Relaxed structures: GeSiO4

Shear strain was applied to GeSiO4 between [010] and [100]. The strain is the decrease of the right angle between them, in hundredths of a radian. Indices refer to the conventional cell of the ordered crystal (Cmmm). On the tetragonal axes of the simpler crystal in which Si and Ge aren't told apart, [010] is of the type <110> and [100] is of the type <110>. Only the atoms relaxed in the strained cells.

GeSiO4 (Cmmm), +1.5% shear strain between [010] and [100], relaxed in PBE (VASP):
{"group": "P2/m", "cell": {"a": 4.326, "b": 2.801, "c": 4.391, "beta": 90.7}, "sites": [["Ge", "1h", 0.5, 0.5, 0.5], ["O", "2m", 0.2943, 0, 0.3], ["O", "2n", 0.1877, 0.5, 0.8183], ["Si", "1a", 0, 0, 0]]}

GeSiO4 (Cmmm), +3% shear strain between [010] and [100], relaxed in PBE (VASP):
{"group": "P2/m", "cell": {"a": 4.293, "b": 2.801, "c": 4.424, "beta": 90.7}, "sites": [["Ge", "1h", 0.5, 0.5, 0.5], ["O", "2m", 0.2915, 0, 0.3026], ["O", "2n", 0.1907, 0.5, 0.8211], ["Si", "1a", 0, 0, 0]]}

GeSiO4 (Cmmm), +4.5% shear strain between [010] and [100], relaxed in PBE (VASP):
{"group": "P2/m", "cell": {"a": 4.261, "b": 2.801, "c": 4.457, "beta": 90.7}, "sites": [["Ge", "1h", 0.5, 0.5, 0.5], ["O", "2m", 0.289, 0, 0.3049], ["O", "2n", 0.1933, 0.5, 0.8236], ["Si", "1a", 0, 0, 0]]}
